Relaxed structures: MoVS2Se2

Superlattices of MoVS2Se2 and MoVS2Te2 were built with (0001) interfaces. Each has n planes of Se and then n of Te, and n was varied. Each stands free: its atoms and lattice relaxed, so the two kinds of layer share one in-plane lattice. The two pure crystals are given unstrained, in the same structure.

MoVS2TeSe (P3m1), 2 + 2 superlattice, spin-polarized, relaxed in PBE+D3(BJ) (GPAW):
{"group": "P3m1", "cell": {"a": 3.269, "c": 24.676}, "sites": [["Mo", "1c", "2/3", "1/3", 0.3784], ["Mo", "1c", "2/3", "1/3", 0.8786], ["S", "1a", 0, 0, 0.4384], ["S", "1a", 0, 0, 0.9397], ["S", "1c", "2/3", "1/3", 0.1815], ["S", "1c", "2/3", "1/3", 0.6927], ["Se", "1a", 0, 0, 0.8101], ["Se", "1c", "2/3", "1/3", 0.0582], ["Te", "1a", 0, 0, 0.2998], ["Te", "1c", "2/3", "1/3", 0.5603], ["V", "1a", 0, 0, 0.1244], ["V", "1a", 0, 0, 0.6379]]}

MoVS2Te2 (P3m1), spin-polarized, relaxed in PBE+D3(BJ) (GPAW):
{"group": "P3m1", "cell": {"a": 3.326, "c": 12.542}, "sites": [["Mo", "1c", "2/3", "1/3", 0.7602], ["S", "1a", 0, 0, 0.8768], ["S", "1c", "2/3", "1/3", 0.373], ["Te", "1a", 0, 0, 0.6075], ["Te", "1c", "2/3", "1/3", 0.1161], ["V", "1a", 0, 0, 0.2664]]}
